Triclinic Tl2Mn3O7 from first principles

The starting structure is that of Na2Mn3O7 (P-1), with Na replaced by Tl.

VASP relaxed the atoms and the lattice in PBE+U, with PBE PAW potentials (O, Mn_pv, Tl_d), a 520 eV cutoff, Gaussian smearing of 0.05 eV, U = 3.9 eV on Mn d and 4×4×4 k-points along the computed cell's own vectors. r2SCAN was run once at that geometry, with no U, from the same starting spins. The spins are collinear and spin–orbit coupling is left out, so no moment has an orbital part. An atom's moment is the part within a sphere round it, so the atoms' moments needn't add up to the cell's. In a test, such moments on V to Ni lay typically 0.2 to 0.4 μB from measured ordered moments. In a test, a search of spin orders like the one below ended with antiparallel spins for three in four known antiferromagnets, and with parallel ones for seven in eight ferromagnets.

Computing times, on virtual CPUs of a shared Intel Xeon server
Method | k-points | Work | Runs | Total CPU time
PBE+U (VASP) | 4×4×4 | 1 cell of 24 atoms, relaxed | 12 | 18 h
r2SCAN (VASP) | 4×4×4 | 1 cell of 24 atoms, fixed geometry | 1 | 4.3 h
A total includes any relaxation, mostly from another method's geometry, and further runs for band edges, spin states, other properties or references, whose cells and meshes can differ.

The atoms moved far, or the cell changed much in shape, as it relaxed. So its bonds may not be those of the starting structure. The PBE+U formation energy is against the pure elements, each relaxed by the same method but with no U on Mn. It includes the fitted corrections of Wang et al. (2021) that the Materials Project uses: −0.687 eV for each O and −1.668 eV for each Mn. In a test on known compounds, such values lay typically 0.05 eV per atom from measured enthalpies, and over 0.18 in one case of ten. It doesn't show whether the crystal is stable against other compounds.

The crystal is triclinic, P-1 (No. 2), with a = 7.738 Å, b = 7.745 Å, c = 7.750 Å, α = 64.5°, β = 79.6°, γ = 60.1°. These and the sites are of the conventional cell, and the computed one has 24 atoms.

Element | Site | Position | Spin moment in PBE+U (μB) | Spin moment in r2SCAN (μB)
O | 2i | 0.2788, 0.3398, 0.8455 | −0.07 | 0.02
O | 2i | 0.4117, 0.5587, 0.1421 | −0.13 | −0.04
O | 2i | 0.1290, 0.4054, 0.1442 | −0.10 | −0.02
O | 2i | 0.5607, 0.1449, 0.1474 | −0.07 | 0.03
O | 2i | 0.0219, 0.1604, 0.8563 | −0.11 | −0.02
O | 2i | 0.2380, 0.9888, 0.1491 | −0.08 | 0.02
O | 2i | 0.8401, 0.2720, 0.1360 | −0.10 | −0.02
Mn | 2i | 0.2181, 0.8584, 0.0002 | 3.19 | 2.94
Mn | 2i | 0.0754, 0.2833, 0.9971 | 3.18 | 2.93
Mn | 2i | 0.3597, 0.4235, 0.0019 | 3.19 | 2.94
Tl | 2i | 0.4878, 0.1593, 0.6321 | −0.01 | 0.00
Tl | 2i | 0.0776, 0.7198, 0.5413 | 0.00 | 0.00

Net spin moment of the 24-atom cell: PBE+U gives 18.00 μB, r2SCAN gives 18.00 μB
Formation energy: PBE+U gives −1.646 eV/atom
Volume: PBE+U gives 15.13 Å³ per atom

In PBE+U the state given has parallel spins, and a gap at the computed k-points. Its spins started with sizes of 5 μB on Mn. The crystal was first relaxed from a start with parallel spins, and two other patterns of signs were then tried at that geometry. The first state is the one given. The nearest other had antiparallel spins that don't cancel, with a net moment of 12.00 μB for this cell, and lay 13 meV per atom of Mn above it. An order that wasn't tried may lie lower. The relaxation kept the symmetry of the atoms and their starting spins. Any distortions of under 0.02 Å were then averaged out.